Relaxed structures: ZrTiN2

Biaxial strain was applied to ZrTiN2 in the (010) plane. Positive strain is tensile. Indices refer to the conventional cell of the ordered crystal (Cmmm). On the cubic axes of the simpler crystal in which Ti and Zr aren't told apart, (010) is of the type {110}. The atoms and the rest of the lattice relaxed, so that the only stress is the imposed one.

ZrTiN2 (Cmmm), -1% biaxial strain in the (010) plane, relaxed in r2SCAN (VASP):
{"group": "Cmmm", "cell": {"a": 8.789, "b": 12.608, "c": 3.096}, "sites": [["N", "2a", 0, 0, 0], ["N", "2b", 0, 0.5, 0], ["N", "4i", 0, 0.2584, 0], ["N", "8q", 0.2439, 0.3695, 0.5], ["Ti", "4e", 0.25, 0.25, 0], ["Ti", "4j", 0, 0.3711, 0.5], ["Zr", "4g", 0.2431, 0.5, 0], ["Zr", "4j", 0, 0.1313, 0.5]]}

ZrTiN2 (Cmmm), -1% biaxial strain in the (010) plane, relaxed in PBEsol (Quantum ESPRESSO):
{"group": "Cmmm", "cell": {"a": 8.717, "b": 12.505, "c": 3.07}, "sites": [["N", "2a", 0, 0, 0], ["N", "2b", 0, 0.5, 0], ["N", "4i", 0, 0.2589, 0], ["N", "8q", 0.2435, 0.3689, 0.5], ["Ti", "4e", 0.25, 0.25, 0], ["Ti", "4j", 0, 0.3722, 0.5], ["Zr", "4g", 0.244, 0.5, 0], ["Zr", "4j", 0, 0.1312, 0.5]]}

ZrTiN2 (Cmmm), -0.5% biaxial strain in the (010) plane, relaxed in r2SCAN (VASP):
{"group": "Cmmm", "cell": {"a": 8.833, "b": 12.564, "c": 3.112}, "sites": [["N", "2a", 0, 0, 0], ["N", "2b", 0, 0.5, 0], ["N", "4i", 0, 0.2583, 0], ["N", "8q", 0.244, 0.3697, 0.5], ["Ti", "4e", 0.25, 0.25, 0], ["Ti", "4j", 0, 0.3712, 0.5], ["Zr", "4g", 0.2428, 0.5, 0], ["Zr", "4j", 0, 0.1313, 0.5]]}

ZrTiN2 (Cmmm), -0.5% biaxial strain in the (010) plane, relaxed in PBEsol (Quantum ESPRESSO):
{"group": "Cmmm", "cell": {"a": 8.761, "b": 12.46, "c": 3.086}, "sites": [["N", "2a", 0, 0, 0], ["N", "2b", 0, 0.5, 0], ["N", "4i", 0, 0.2589, 0], ["N", "8q", 0.2437, 0.3691, 0.5], ["Ti", "4e", 0.25, 0.25, 0], ["Ti", "4j", 0, 0.3724, 0.5], ["Zr", "4g", 0.2438, 0.5, 0], ["Zr", "4j", 0, 0.1312, 0.5]]}

ZrTiN2 (Cmmm), +0.5% biaxial strain in the (010) plane, relaxed in r2SCAN (VASP):
{"group": "Cmmm", "cell": {"a": 8.922, "b": 12.481, "c": 3.143}, "sites": [["N", "2a", 0, 0, 0], ["N", "2b", 0, 0.5, 0], ["N", "4i", 0, 0.2582, 0], ["N", "8q", 0.2444, 0.3699, 0.5], ["Ti", "4e", 0.25, 0.25, 0], ["Ti", "4j", 0, 0.3716, 0.5], ["Zr", "4g", 0.2423, 0.5, 0], ["Zr", "4j", 0, 0.1312, 0.5]]}

ZrTiN2 (Cmmm), +0.5% biaxial strain in the (010) plane, relaxed in PBEsol (Quantum ESPRESSO):
{"group": "Cmmm", "cell": {"a": 8.849, "b": 12.375, "c": 3.117}, "sites": [["N", "2a", 0, 0, 0], ["N", "2b", 0, 0.5, 0], ["N", "4i", 0, 0.2589, 0], ["N", "8q", 0.244, 0.3694, 0.5], ["Ti", "4e", 0.25, 0.25, 0], ["Ti", "4j", 0, 0.3727, 0.5], ["Zr", "4g", 0.2434, 0.5, 0], ["Zr", "4j", 0, 0.1312, 0.5]]}

ZrTiN2 (Cmmm), +1% biaxial strain in the (010) plane, relaxed in r2SCAN (VASP):
{"group": "Cmmm", "cell": {"a": 8.966, "b": 12.441, "c": 3.159}, "sites": [["N", "2a", 0, 0, 0], ["N", "2b", 0, 0.5, 0], ["N", "4i", 0, 0.2581, 0], ["N", "8q", 0.2446, 0.3701, 0.5], ["Ti", "4e", 0.25, 0.25, 0], ["Ti", "4j", 0, 0.3718, 0.5], ["Zr", "4g", 0.242, 0.5, 0], ["Zr", "4j", 0, 0.1312, 0.5]]}

ZrTiN2 (Cmmm), +1% biaxial strain in the (010) plane, relaxed in PBEsol (Quantum ESPRESSO):
{"group": "Cmmm", "cell": {"a": 8.893, "b": 12.334, "c": 3.132}, "sites": [["N", "2a", 0, 0, 0], ["N", "2b", 0, 0.5, 0], ["N", "4i", 0, 0.2588, 0], ["N", "8q", 0.2442, 0.3695, 0.5], ["Ti", "4e", 0.25, 0.25, 0], ["Ti", "4j", 0, 0.3729, 0.5], ["Zr", "4g", 0.2432, 0.5, 0], ["Zr", "4j", 0, 0.1311, 0.5]]}

ZrTiN2 (Cmmm), +1% biaxial strain in the (010) plane, other dimensions held, relaxed in r2SCAN (VASP):
{"group": "Cmmm", "cell": {"a": 8.966, "b": 12.521, "c": 3.159}, "sites": [["N", "2a", 0, 0, 0], ["N", "2b", 0, 0.5, 0], ["N", "4i", 0, 0.2579, 0], ["N", "8q", 0.2446, 0.3701, 0.5], ["Ti", "4e", 0.25, 0.25, 0], ["Ti", "4j", 0, 0.3712, 0.5], ["Zr", "4g", 0.2418, 0.5, 0], ["Zr", "4j", 0, 0.1312, 0.5]]}

ZrTiN2 (Cmmm), +1% biaxial strain in the (010) plane, other dimensions held, relaxed in PBEsol (Quantum ESPRESSO):
{"group": "Cmmm", "cell": {"a": 8.893, "b": 12.417, "c": 3.132}, "sites": [["N", "2a", 0, 0, 0], ["N", "2b", 0, 0.5, 0], ["N", "4i", 0, 0.2586, 0], ["N", "8q", 0.2441, 0.3695, 0.5], ["Ti", "4e", 0.25, 0.25, 0], ["Ti", "4j", 0, 0.3724, 0.5], ["Zr", "4g", 0.243, 0.5, 0], ["Zr", "4j", 0, 0.1311, 0.5]]}
